Triclinic Ag8Si3GeS12 from first principles

Ag8Si3GeS12 was derived from Ag2SiS3 (P21/c) by replacing 25% of the Si by Ge in an ordered pattern.

Method
VASP relaxed the cell in r2SCAN, with PBE PAW potentials (Si, S, Ge_d, Ag), a 500 eV cutoff, Gaussian smearing of 0.02 eV. A copy was also relaxed with the hybrid HSE06 (VASP).

Computing times, on virtual CPUs of a shared Intel Xeon server
Method | k-points | One run
r2SCAN (VASP) | 4×3×2 | 5.2 min on 12 CPUs
HSE06 (VASP) | 2×2×1 | 5.8 min on 16 CPUs
One run is the wall time to compute the 24-atom cell from scratch, at fixed geometry with those k-points, plus any analysis of its bands, orbitals and charges, which differs between methods. Semilocal runs correct the energies, forces and stresses of HSE06 (VASP) for a coarse k-mesh, and a single run's time leaves them out.

The formation energy's elemental references include the S8 molecule. The HSE06 k-mesh is coarse, which can put its gap about 0.1 eV off.

Structure
The crystal is triclinic (P1). Its primitive cell in POSCAR format:
Ag8Si3GeS12
1.0
6.6453 -0.0257 0.0243
-0.0259 6.6643 -0.0022
-6.2987 0.0204 11.6911
Ge Si S Ag
1 3 12 8
Direct
0.3415 0.1574 0.9996
0.6582 0.8424 0.0004
0.6564 0.6555 0.5011
0.3434 0.3454 0.4988
0.0475 0.2548 0.8418
0.9438 0.7488 0.1508
0.9407 0.7514 0.6516
0.0578 0.2507 0.3485
0.3485 0.6699 0.5198
0.6511 0.3311 0.48
0.6607 0.1668 0.9779
0.3534 0.8186 0.0222
0.3877 0.203 0.6484
0.6122 0.7979 0.3515
0.6106 0.7001 0.8502
0.3925 0.3003 0.1572
0.0098 0.6136 0.8907
0.989 0.3878 0.1091
0.9867 0.1114 0.6061
0.013 0.8913 0.3951
0.2572 0.0263 0.2549
0.7381 0.9699 0.7471
0.7448 0.5342 0.2476
0.2552 0.4715 0.7497

Properties
Method | Band gap (eV) | Formation energy (eV/atom) | Volume per atom (Å³) | Harmonic-mean electron mass (m_e)
r2SCAN | 1.66 | −0.432 | 21.62 | 0.265
HSE06 | 2.42 | −0.429 | 22.23 | n/a

In r2SCAN the gap is indirect; the valence edge is mainly S p and Ag d; the conduction edge is mainly Ag s and S s.